Relaxed structures: Nb5Te4

One point defect at a time was put into Nb5Te4: Te vacancy; Nb interstitial; C interstitial. The perfect cell has 27 atoms. Its lattice was held, and the atoms relaxed.

A neutral Te vacancy in Nb5Te4 (I4/m), 27-atom cell, relaxed in PBEsol (Quantum ESPRESSO):
26
Lattice="5.1443 -5.1443 5.4604 5.1443 5.1443 5.4604 -5.1443 -5.1443 5.4604" pbc="T T T"
Te 2.991 0.596 3.635
Te 0.607 -2.979 3.701
Te 4.525 -2.168 5.446
Te -2.153 -4.548 5.466
Nb -1.214 -1.867 5.491
Nb 1.841 -1.275 5.545
Nb -3.25 -6.419 7.28
Nb 3.274 -3.877 7.28
Nb 6.392 -3.255 7.28
Nb -0.017 -0.017 7.28
Te 2.952 0.6 7.28
Nb 3.922 3.19 7.28
Nb 1.841 -1.275 9.016
Nb 1.264 -8.368 9.105
Te 2.2 -5.742 9.07
Nb 5.15 -5.135 9.096
Te 4.525 -2.168 9.115
Nb -1.214 -1.867 9.07
Nb 8.354 1.262 9.095
Nb 0.006 -10.28 10.925
Nb 3.21 -3.882 10.926
Nb 6.408 -3.223 10.917
Te 0.607 -2.979 10.86
Te 7.344 -0.598 10.951
Te 2.18 -5.756 12.741
Te 4.53 -2.186 12.741

A neutral Nb interstitial in Nb5Te4 (I4/m), 27-atom cell, relaxed in PBEsol (Quantum ESPRESSO):
28
Lattice="5.1443 -5.1443 5.4604 5.1443 5.1443 5.4604 -5.1443 -5.1443 5.4604" pbc="T T T"
Te 0.622 -2.935 3.655
Te 2.674 0.763 3.655
Te -2.174 -4.524 5.472
Nb 1.95 -1.252 5.49
Nb -1.18 -1.921 5.559
Te 4.538 -2.235 5.652
Nb 6.42 -3.132 7.24
Nb 3.964 3.224 7.211
Nb -3.194 -6.396 7.279
Te 0.611 -3.054 7.336
Nb 0.04 -0.006 7.318
Te 2.97 0.62 7.298
Nb 3.239 -3.915 7.373
Nb 1.23 -8.402 9.115
Nb -0.365 -5.78 9.115
Te 2.314 -5.837 9.115
Nb 5.127 -5.151 9.115
Te 4.575 -2.161 9.115
Nb -1.221 -1.905 9.115
Nb 1.945 -1.292 9.115
Nb 8.417 1.367 9.115
Nb 3.239 -3.915 10.857
Te 0.611 -3.054 10.894
Te 7.376 -0.546 10.924
Nb 0.04 -0.006 10.913
Nb 6.42 -3.132 10.99
Te 4.538 -2.235 12.578
Te 2.232 -5.69 12.767

A neutral C interstitial in Nb5Te4 (I4/m), 27-atom cell, relaxed in PBEsol (Quantum ESPRESSO):
28
Lattice="5.1443 -5.1443 5.4604 5.1443 5.1443 5.4604 -5.1443 -5.1443 5.4604" pbc="T T T"
Nb -1.153 -1.705 1.885
Te 2.928 0.727 3.755
Te 0.688 -2.611 3.857
Nb 5.123 -4.978 5.439
Te 4.604 -2.146 5.407
Te -2.216 -4.417 5.476
Nb -1.348 -1.813 5.516
Nb 2.07 -0.909 5.856
Nb -3.257 -6.171 7.345
Nb 3.255 -3.719 7.345
Nb 6.354 -3.157 7.345
Te 0.556 -2.826 7.345
C 1.539 0.561 7.345
Te 3.963 0.631 7.345
Nb 2.07 -0.909 8.835
Nb 1.391 -8.305 8.907
Te 2.179 -5.608 9.122
Nb 8.295 1.34 9.102
Nb -1.348 -1.813 9.175
Nb 5.123 -4.978 9.252
Te 4.604 -2.146 9.284
Te 0.688 -2.611 10.834
Nb 3.151 -3.804 11.049
Te 7.324 -0.464 11.029
Nb 6.536 -3.161 11.245
Te 1.898 -5.606 12.806
Nb 4.733 -5.125 12.806
Te 4.462 -2.045 12.806
